Relaxed structures: Y2Fe2O3S3

In Y2Fe2O3S3, every Fe atom was replaced by Ti, Cr, Mn or Co. Each began in the structure of Y2Fe2O3S3, and the atoms and the lattice relaxed within its symmetry.

Y2Mn2O3S3 (P-4m2), spin-polarized, unstable to distortion according to a learned potential, relaxed in PBEsol (VASP):
{"group": "P-4m2", "cell": {"a": 3.693, "c": 11.422}, "sites": [["Mn", "2e", 0, 0, 0.1736], ["O", "1a", 0, 0, 0], ["O", "2g", 0, 0.5, 0.8627], ["S", "1d", 0, 0, 0.5], ["S", "2g", 0, 0.5, 0.2886], ["Y", "1b", 0.5, 0.5, 0], ["Y", "1c", 0.5, 0.5, 0.5]]}
